Crystal record: RhCo3Pt (R3m)

The starting structure is that of Co (Fm-3m), with 1/5 of the Co replaced by Rh and 1/5 of the Co replaced by Pt in one ordered arrangement.

Structure relaxed by PBEsol in the program VASP. Also run on that structure: r2SCAN+rVV10 (VASP). Relaxed separately: the machine-learned potential MACE-MPA-0.

Computing times, on virtual CPUs of a shared server
Method | k-points | One run
PBEsol (VASP) | 16×16×16 | 3.5 min on 12 CPUs
r2SCAN+rVV10 (VASP) | 16×16×16 | 17 min on 12 CPUs
MACE-MPA-0 | n/a | under 1 s on 1 CPU
One run is the wall time to compute the 5-atom cell from scratch, at fixed geometry with those k-points, plus any analysis of its bands, orbitals and charges, which differs between methods.

The density of states is a broadened average over interpolated bands, and can be 20% or more from the value at the Fermi level itself. Bulk RhCo3Pt was computed with parallel spins. At its relaxed geometry under PBEsol, one antiparallel start ends about 170 meV per magnetic atom higher, and no other order was tried.

The crystal is trigonal (R3m). Its primitive cell in extended XYZ format, in Å:
5
Lattice="1.3059 -2.2618 0 -1.3059 -2.2618 0 0 1.5079 -10.3786" pbc="T T T"
Co 0 0 -0.004
Co 0 -1.508 -8.489
Co 0 -1.508 -1.941
Rh 0 -3.016 -3.984
Pt 0 0 -6.34

Property | PBEsol | MACE-MPA-0 | r2SCAN+rVV10
Formation energy (eV/atom) | 0.075 | 0.058 | n/a
Spin moment per atom (μB) | 1.17 | n/a | 1.33
Volume per atom (Å³) | 12.26 | 12.94 | n/a
Bulk modulus (GPa) | n/a | 212 | n/a
Density of states at E_F (states/eV per atom) | 1.28 | n/a | 0.86

It has no band gap in PBEsol, and the states at the Fermi level are mainly Co d and Rh d.

At 0 K, MACE-MPA-0 finds no imaginary vibration in a supercell of 80 atoms. In PBEsol it is unstable against its elements.